Relaxed structures: YTiO3

In YTiO3, one Ti atom in 8 was replaced by Ru or Pt. All runs used one cell of 40 atoms, in which the atoms and the lattice relaxed.

Ru substituting for Ti in YTiO3 (Pnma), 1 in 8, spin-polarized, relaxed in r2SCAN:
{"group": "P-1", "cell": {"a": 7.775, "b": 7.78, "c": 9.214, "alpha": 112.66, "beta": 112.46, "gamma": 94.34}, "sites": [["O", "2i", 0.0302, 0.837, 0.5584], ["O", "2i", 0.0432, 0.5891, 0.251], ["O", "2i", 0.0917, 0.7718, 0.0529], ["O", "2i", 0.1703, 0.2157, 0.259], ["O", "2i", 0.2212, 0.5279, 0.5598], ["O", "2i", 0.2364, 0.0243, 0.9415], ["O", "2i", 0.2771, 0.4675, 0.0567], ["O", "2i", 0.2778, 0.974, 0.4411], ["O", "2i", 0.3352, 0.2909, 0.7521], ["O", "2i", 0.4138, 0.7191, 0.9434], ["O", "2i", 0.4547, 0.9116, 0.7485], ["O", "2i", 0.4688, 0.664, 0.4409], ["Ru", "1a", 0, 0, 0], ["Ti", "1c", 0, 0.5, 0], ["Ti", "1d", 0.5, 0, 0], ["Ti", "1e", 0.5, 0.5, 0], ["Ti", "2i", 0.2481, 0.7502, 0.4998], ["Ti", "2i", 0.2497, 0.2517, 0.5022], ["Y", "2i", 0.0743, 0.1472, 0.7557], ["Y", "2i", 0.0966, 0.6761, 0.7538], ["Y", "2i", 0.4014, 0.8278, 0.2497], ["Y", "2i", 0.4245, 0.3502, 0.2524]]}

Ru substituting for Ti in YTiO3 (Pnma), 1 in 8, spin-polarized, relaxed in PBEsol:
{"group": "P-1", "cell": {"a": 7.714, "b": 7.729, "c": 9.161, "alpha": 112.76, "beta": 112.3, "gamma": 94.41}, "sites": [["O", "2i", 0.0328, 0.834, 0.5596], ["O", "2i", 0.0438, 0.5901, 0.25], ["O", "2i", 0.0928, 0.774, 0.0536], ["O", "2i", 0.1693, 0.2139, 0.2582], ["O", "2i", 0.2245, 0.5266, 0.5609], ["O", "2i", 0.236, 0.0273, 0.944], ["O", "2i", 0.2733, 0.4688, 0.0562], ["O", "2i", 0.276, 0.9759, 0.4415], ["O", "2i", 0.3345, 0.2906, 0.7517], ["O", "2i", 0.4152, 0.7181, 0.9448], ["O", "2i", 0.4536, 0.9107, 0.7487], ["O", "2i", 0.4669, 0.6661, 0.4403], ["Ru", "1a", 0, 0, 0], ["Ti", "1c", 0, 0.5, 0], ["Ti", "1d", 0.5, 0, 0], ["Ti", "1e", 0.5, 0.5, 0], ["Ti", "2i", 0.2484, 0.7497, 0.4999], ["Ti", "2i", 0.2496, 0.2527, 0.5031], ["Y", "2i", 0.0737, 0.1466, 0.7571], ["Y", "2i", 0.0979, 0.6774, 0.7569], ["Y", "2i", 0.4025, 0.8283, 0.2496], ["Y", "2i", 0.4223, 0.3487, 0.2496]]}

Pt substituting for Ti in YTiO3 (Pnma), 1 in 8, spin-polarized, relaxed in r2SCAN:
{"group": "P-1", "cell": {"a": 7.695, "b": 7.775, "c": 9.431, "alpha": 112.44, "beta": 111.98, "gamma": 93.23}, "sites": [["O", "2i", 0.0322, 0.83, 0.5586], ["O", "2i", 0.0443, 0.5912, 0.2501], ["O", "2i", 0.0913, 0.7652, 0.0534], ["O", "2i", 0.1998, 0.2729, 0.308], ["O", "2i", 0.2354, 0.0239, 0.9309], ["O", "2i", 0.2428, 0.5462, 0.5911], ["O", "2i", 0.2667, 0.9753, 0.4344], ["O", "2i", 0.2743, 0.4648, 0.0493], ["O", "2i", 0.3383, 0.2951, 0.7515], ["O", "2i", 0.4172, 0.7269, 0.9554], ["O", "2i", 0.4551, 0.671, 0.424], ["O", "2i", 0.4621, 0.908, 0.7511], ["Pt", "1a", 0, 0, 0], ["Ti", "1c", 0, 0.5, 0], ["Ti", "1d", 0.5, 0, 0], ["Ti", "1e", 0.5, 0.5, 0], ["Ti", "2i", 0.2517, 0.7467, 0.5008], ["Ti", "2i", 0.2538, 0.258, 0.5082], ["Y", "2i", 0.0744, 0.1461, 0.749], ["Y", "2i", 0.1004, 0.6763, 0.7634], ["Y", "2i", 0.3986, 0.8349, 0.2464], ["Y", "2i", 0.4213, 0.355, 0.2433]]}

Pt substituting for Ti in YTiO3 (Pnma), 1 in 8, spin-polarized, relaxed in PBEsol (doubtful):
{"group": "P-1", "cell": {"a": 7.702, "b": 7.716, "c": 9.294, "alpha": 112.07, "beta": 112.01, "gamma": 93.96}, "sites": [["O", "2i", 0.0293, 0.8297, 0.5555], ["O", "2i", 0.0486, 0.5918, 0.2512], ["O", "2i", 0.0965, 0.7664, 0.0546], ["O", "2i", 0.1969, 0.2726, 0.3047], ["O", "2i", 0.2374, 0.0216, 0.9279], ["O", "2i", 0.2404, 0.5457, 0.5874], ["O", "2i", 0.2695, 0.9768, 0.4387], ["O", "2i", 0.2703, 0.4625, 0.0481], ["O", "2i", 0.339, 0.298, 0.7544], ["O", "2i", 0.4175, 0.7241, 0.954], ["O", "2i", 0.4586, 0.6698, 0.4265], ["O", "2i", 0.4595, 0.9081, 0.7475], ["Pt", "1a", 0, 0, 0], ["Ti", "1c", 0, 0.5, 0], ["Ti", "1d", 0.5, 0, 0], ["Ti", "1e", 0.5, 0.5, 0], ["Ti", "2i", 0.2511, 0.7476, 0.5009], ["Ti", "2i", 0.2534, 0.2579, 0.5086], ["Y", "2i", 0.0736, 0.146, 0.7503], ["Y", "2i", 0.1006, 0.6805, 0.764], ["Y", "2i", 0.3993, 0.8304, 0.2473], ["Y", "2i", 0.4218, 0.3526, 0.2441]]}
